Computed properties of LaAu4 (I4/mmm)

The starting structure is a calculated one from the Open Quantum Materials Database.

How was it computed?
Our DFT code relaxed the cell in PBEsol, with our DFT code's soft PAW datasets, plane waves to 420 eV, Gaussian smearing of 0.1 eV. A copy was also relaxed with the hybrid HSE06 (our DFT code), the machine-learned potential PET-OMAD-S and mBEEF (VASP).

Computing times, on virtual CPUs of a shared AMD EPYC server
Method | k-points | One run
PBEsol (our DFT code) | 10×10×10 | 32 s on 1 CPU
mBEEF (VASP) | 10×10×10 | not given
r2SCAN (our DFT code) | 10×10×10 | 22 s on 1 CPU
HSE06 (our DFT code) | 8×8×8 | 35 s on 8 CPUs
PET-OMAD-S | n/a | under 1 s on 1 CPU
One run is the wall time to compute the 5-atom cell from scratch, at fixed geometry with those k-points, plus any analysis of its bands, orbitals and charges, which differs between methods.

HSE06 tends to make a metal's bands too wide and its moments too large, so a GGA is often nearer to measurement. mBEEF is a meta-GGA that was fitted to molecules, solids and adsorption together. The density of states is a broadened average over interpolated bands, and can be 20% or more from the value at the Fermi level itself.

What does the calculation predict?
Property | Method and value
Formation energy (eV/atom) | PBEsol gives −0.550, HSE06 gives −0.582, PET-OMAD-S gives −0.494, mBEEF gives −0.684
Volume per atom (Å³) | PBEsol gives 20.95, HSE06 gives 21.80, PET-OMAD-S gives 21.16, mBEEF gives 21.22
Bulk modulus (GPa) | PBEsol gives 116, PET-OMAD-S gives 106
Density of states at E_F (states/eV per atom) | PBEsol gives 0.36, HSE06 gives 0.31, mBEEF gives 0.35
Shear modulus (GPa) | PBEsol gives 20, PET-OMAD-S gives 10
Debye temperature from elasticity (K) | PBEsol gives 144, PET-OMAD-S gives 103

It has no band gap in PBEsol. It has none in HSE06 either.

What is known of its stability?
At 0 K, PBEsol finds no imaginary vibration at the zone centre, though PET-OMAD-S finds a vibration that is very soft or unstable.

Where are the atoms?
The crystal is tetragonal (I4/mmm). Its primitive cell in fractional coordinates:
a, b, c = 5.246, 5.246, 5.246 Å; α, β, γ = 102.25°, 102.25°, 125.16°
La 0 0 0
Au 0.2013 0.5 0.7013
Au 0.7987 0.5 0.2987
Au 0.5 0.2013 0.7013
Au 0.5 0.7987 0.2987